Relaxed structures: LaMnGe

In LaMnGe, one Ge atom in 8 was replaced by Ga, In or Sn. All runs used one cell of 24 atoms, in which the atoms and the lattice relaxed.

LaMnGe (P4/nmm), spin-polarized, relaxed in r2SCAN:
{"group": "P4/nmm", "origin": 2, "cell": {"a": 4.368, "c": 7.251}, "sites": [["Ge", "2c", 0.25, 0.25, 0.7925], ["La", "2c", 0.25, 0.25, 0.3305], ["Mn", "2a", 0.25, 0.75, 0]]}

Ga substituting for Ge in LaMnGe (P4/nmm), 1 in 8, spin-polarized, relaxed in r2SCAN:
{"group": "I4mm", "cell": {"a": 8.78, "c": 14.394}, "sites": [["Ga", "2a", 0, 0, 0.3963], ["Ge", "2a", 0, 0, 0.8969], ["Ge", "4b", 0, 0.5, 0.3978], ["Ge", "8c", 0.2498, 0.2498, 0.6028], ["La", "2a", 0, 0, 0.164], ["La", "2a", 0, 0, 0.6654], ["La", "4b", 0, 0.5, 0.1649], ["La", "8c", 0.2489, 0.2489, 0.835], ["Mn", "8d", 0, 0.2483, 0.4996], ["Mn", "8d", 0, 0.25, 0.0006]]}

Ga substituting for Ge in LaMnGe (P4/nmm), 1 in 8, spin-polarized, relaxed in PBEsol (doubtful: it relaxed to a cell whose proportions differ from the given one's by over 8%):
{"group": "I4mm", "cell": {"a": 8.177, "c": 14.696}, "sites": [["Ga", "2a", 0, 0, 0.4074], ["Ge", "2a", 0, 0, 0.9058], ["Ge", "4b", 0, 0.5, 0.4039], ["Ge", "8c", 0.2494, 0.2494, 0.0944], ["La", "2a", 0, 0, 0.1614], ["La", "2a", 0, 0, 0.66], ["La", "4b", 0, 0.5, 0.1619], ["La", "8c", 0.2497, 0.2497, 0.8388], ["Mn", "8d", 0, 0.2504, 0.9997], ["Mn", "8d", 0, 0.2548, 0.5005]]}

In substituting for Ge in LaMnGe (P4/nmm), 1 in 8, spin-polarized, relaxed in r2SCAN:
{"group": "I4mm", "cell": {"a": 8.828, "c": 14.487}, "sites": [["Ge", "2a", 0, 0, 0.9001], ["Ge", "4b", 0, 0.5, 0.3957], ["Ge", "8c", 0.2498, 0.2498, 0.1029], ["In", "2a", 0, 0, 0.3923], ["La", "2a", 0, 0, 0.1598], ["La", "2a", 0, 0, 0.6624], ["La", "4b", 0, 0.5, 0.166], ["La", "8c", 0.2445, 0.2445, 0.8342], ["Mn", "8d", 0, 0.253, 0.0013], ["Mn", "8d", 0, 0.2579, 0.5021]]}

In substituting for Ge in LaMnGe (P4/nmm), 1 in 8, spin-polarized, relaxed in PBEsol:
{"group": "I4mm", "cell": {"a": 8.3, "c": 14.549}, "sites": [["Ge", "2a", 0, 0, 0.9191], ["Ge", "4b", 0, 0.5, 0.3978], ["Ge", "8c", 0.2491, 0.2491, 0.0937], ["In", "2a", 0, 0, 0.4031], ["La", "2a", 0, 0, 0.1562], ["La", "2a", 0, 0, 0.6529], ["La", "4b", 0, 0.5, 0.1632], ["La", "8c", 0.2408, 0.2408, 0.8398], ["Mn", "8d", 0, 0.2604, 0.0009], ["Mn", "8d", 0, 0.2705, 0.5022]]}

Sn substituting for Ge in LaMnGe (P4/nmm), 1 in 8, spin-polarized, relaxed in r2SCAN:
{"group": "I4mm", "cell": {"a": 8.793, "c": 14.595}, "sites": [["Ge", "2a", 0, 0, 0.9003], ["Ge", "4b", 0, 0.5, 0.3929], ["Ge", "8c", 0.2495, 0.2495, 0.1037], ["La", "2a", 0, 0, 0.1602], ["La", "2a", 0, 0, 0.6611], ["La", "4b", 0, 0.5, 0.1672], ["La", "8c", 0.2452, 0.2452, 0.8337], ["Mn", "8d", 0, 0.2546, 0.001], ["Mn", "8d", 0, 0.2621, 0.5026], ["Sn", "2a", 0, 0, 0.3942]]}

Sn substituting for Ge in LaMnGe (P4/nmm), 1 in 8, spin-polarized, relaxed in PBEsol:
{"group": "I4mm", "cell": {"a": 8.252, "c": 14.664}, "sites": [["Ge", "2a", 0, 0, 0.9203], ["Ge", "4b", 0, 0.5, 0.4002], ["Ge", "8c", 0.249, 0.249, 0.0944], ["La", "2a", 0, 0, 0.1571], ["La", "2a", 0, 0, 0.6535], ["La", "4b", 0, 0.5, 0.1629], ["La", "8c", 0.2398, 0.2398, 0.8383], ["Mn", "8d", 0, 0.2605, 0.0014], ["Mn", "8d", 0, 0.2635, 0.5019], ["Sn", "2a", 0, 0, 0.3985]]}
